Relaxed structures: Ti4PdS8

Films of Ti4PdS8 were cut with (001) or (110) faces. Each has the bulk's composition, and bare surfaces. Indices refer to the conventional cell of the ordered crystal (I-4m2). On the cubic axes of the simpler crystal in which Ti and Pd aren't told apart, (001) is of the type {100} and (110) is of the type {100}. The in-plane lattice was held at the bulk's, and all atoms relaxed.

The (001) surface of Ti4PdS8 (I-4m2), 9.9 Å film, relaxed in r2SCAN:
26
Lattice="7.0824 0 0 0 7.0824 0 0 0 20.5638" pbc="T T F"
S 3.541 1.526 6.286
S 3.541 5.557 6.286
S 0 1.623 6.634
S 0 5.459 6.634
Ti 1.794 0 6.912
Ti 5.289 0 6.912
Pd 3.541 3.541 7.511
S 1.696 3.541 9.045
S 5.387 3.541 9.045
Ti 0 1.844 9.09
Ti 0 5.239 9.09
S 1.691 0 9.171
S 5.391 0 9.171
S 3.541 1.85 11.393
S 3.541 5.232 11.393
S 0 1.845 11.519
Ti 1.698 3.541 11.474
Ti 5.385 3.541 11.474
S 0 5.237 11.519
Pd 0 0 13.053
Ti 3.541 1.748 13.652
Ti 3.541 5.335 13.652
S 1.918 3.541 13.93
S 5.165 3.541 13.93
S 2.016 0 14.278
S 5.067 0 14.278

The (001) surface of Ti4PdS8 (I-4m2), 9.9 Å film, relaxed in PBEsol:
26
Lattice="6.9947 0 0 0 6.9947 0 0 0 20.5638" pbc="T T F"
S 3.497 1.49 6.323
S 3.497 5.504 6.323
S 0 1.624 6.693
S 0 5.371 6.693
Ti 1.738 0 6.993
Ti 5.257 0 6.993
Pd 3.497 3.497 7.499
S 1.69 3.497 9.025
S 5.305 3.497 9.025
Ti 0 1.825 9.147
Ti 0 5.17 9.147
S 1.683 0 9.241
S 5.312 0 9.241
S 3.497 1.815 11.323
S 3.497 5.18 11.323
Ti 1.672 3.497 11.417
Ti 5.322 3.497 11.417
S 0 1.808 11.539
S 0 5.187 11.539
Pd 0 0 13.065
Ti 3.497 1.76 13.571
Ti 3.497 5.235 13.571
S 1.874 3.497 13.871
S 5.121 3.497 13.871
S 2.007 0 14.241
S 4.988 0 14.241

The (110) surface of Ti4PdS8 (I-4m2), 9.9 Å film, relaxed in r2SCAN:
26
Lattice="7.0824 -0.0001 0 -0.0001 7.0824 0 0 0 20.5751" pbc="T T F"
S 1.526 3.541 6.291
S 5.557 3.541 6.291
S 1.624 0 6.639
S 5.459 0 6.639
Ti 0 1.793 6.917
Ti 0 5.289 6.917
Pd 3.541 3.541 7.517
Ti 1.844 0 9.096
Ti 5.239 0 9.096
S 3.541 1.696 9.051
S 3.541 5.386 9.051
S 0 1.691 9.176
S 0 5.391 9.176
S 1.85 3.541 11.399
S 5.232 3.541 11.399
S 1.845 0 11.524
S 5.237 0 11.524
Ti 3.541 1.697 11.48
Ti 3.541 5.385 11.48
Pd 0 0 13.058
Ti 1.748 3.541 13.658
Ti 5.335 3.541 13.658
S 3.541 1.917 13.936
S 3.541 5.165 13.936
S 0 2.015 14.284
S 0 5.067 14.284

The (110) surface of Ti4PdS8 (I-4m2), 9.9 Å film, relaxed in PBEsol:
26
Lattice="6.9928 -0.0019 0 -0.0019 6.9928 0 0 0 20.5751" pbc="T T F"
S 1.489 3.497 6.327
S 5.501 3.494 6.327
S 1.624 0 6.698
S 5.369 -0.002 6.698
Ti 0 1.737 6.998
Ti 6.991 5.253 6.998
Pd 3.495 3.495 7.504
S 3.497 1.689 9.031
S 3.494 5.302 9.031
Ti 1.825 -0.001 9.152
Ti 5.168 -0.001 9.152
S 0 1.683 9.246
S 6.991 5.308 9.246
S 1.813 3.495 11.329
S 5.178 3.496 11.329
Ti 3.496 1.671 11.423
Ti 3.495 5.32 11.423
S 5.186 -0.001 11.544
S 1.805 6.992 11.544
Pd 0 0 13.071
Ti 1.758 3.495 13.577
Ti 5.233 3.496 13.577
S 3.496 1.872 13.877
S 3.495 5.119 13.877
S 6.991 2.004 14.248
S 0 4.987 14.248
